Magnetic moments of YCr9Si2 (I41/amd)

The starting structure is that of YCo9Si2 (I41/amd), with Co replaced by Cr.

VASP relaxed the atoms and the lattice in PBE, with PBE PAW potentials (Si, Cr_pv, Y_sv), a 520 eV cutoff, Gaussian smearing of 0.1 eV and 5×5×5 k-points along the computed cell's own vectors. The spins are collinear and spin–orbit coupling is left out, so no moment has an orbital part. An atom's moment is the part within a sphere round it, so the atoms' moments needn't add up to the cell's.

Computing times, on virtual CPUs of a shared server
Method | k-points | Work | Runs | Total CPU time
PBE (VASP) | 5×5×5 | 1 cell of 24 atoms, relaxed | 3 | 4 h
A total includes any relaxation, mostly from another method's geometry, and further runs for band edges, spin states, other properties or references, whose cells and meshes can differ.

The PBE formation energy is against the pure elements, each relaxed by the same method, and has no fitted corrections. In a test on known compounds, such values lay typically 0.05 eV per atom from measured enthalpies, and over 0.18 in one case of ten. It doesn't show whether the crystal is stable against other compounds.

The crystal is tetragonal (I41/amd). Its 24-atom cell in JSON:
{"lattice_angstrom": [[-5.0377, 5.0377, 3.1432], [5.0377, -5.0377, 3.1432], [5.0377, 5.0377, -3.1432]], "species": ["Si", "Si", "Si", "Si", "Cr", "Cr", "Cr", "Cr", "Cr", "Cr", "Cr", "Cr", "Cr", "Cr", "Cr", "Cr", "Cr", "Cr", "Cr", "Cr", "Cr", "Cr", "Y", "Y"], "fractional": [[0.375, 0.125, 0.25], [0.875, 0.625, 0.75], [0.875, 0.125, 0.25], [0.875, 0.125, 0.75], [0.0, 0.0, 0.0], [0.75, 0.25, 0.5], [0.4269, 0.2558, 0.5817], [0.4269, 0.8452, 0.1711], [0.0058, 0.6769, 0.0817], [0.0058, 0.9241, 0.3289], [0.6741, 0.2558, 0.8289], [0.6741, 0.8452, 0.4183], [0.5952, 0.6769, 0.6711], [0.5952, 0.9241, 0.9183], [0.3231, 0.9942, 0.9183], [0.3231, 0.4048, 0.3289], [0.7442, 0.5731, 0.4183], [0.7442, 0.3259, 0.1711], [0.0759, 0.9942, 0.6711], [0.0759, 0.4048, 0.0817], [0.1548, 0.5731, 0.8289], [0.1548, 0.3259, 0.5817], [0.25, 0.75, 0.5], [0.5, 0.5, 0.0]]}

Spin moments in μB, in the same order of atoms:
PBE: 0.00 0.00 0.00 0.00 0.00 0.00 0.00 0.00 0.00 0.00 0.00 0.00 0.00 0.00 0.00 0.00 0.00 0.00 0.00 0.00 0.00 0.00 0.00 0.00

Property | Method and value
Net spin moment of the 24-atom cell | PBE gives 0.00 μB
Formation energy | PBE gives −0.013 eV/atom
Volume | PBE gives 13.29 Å³ per atom

In PBE the state given has no atom with a moment of 0.1 μB or more, and no gap or one of under 0.1 eV. Its spins started with sizes of 3 μB on Cr. The crystal was relaxed from a start with parallel spins. No antiparallel start was tried, and one might keep its moments. The relaxation kept the symmetry of the atoms and their starting spins. Any distortions of under 0.02 Å were then averaged out.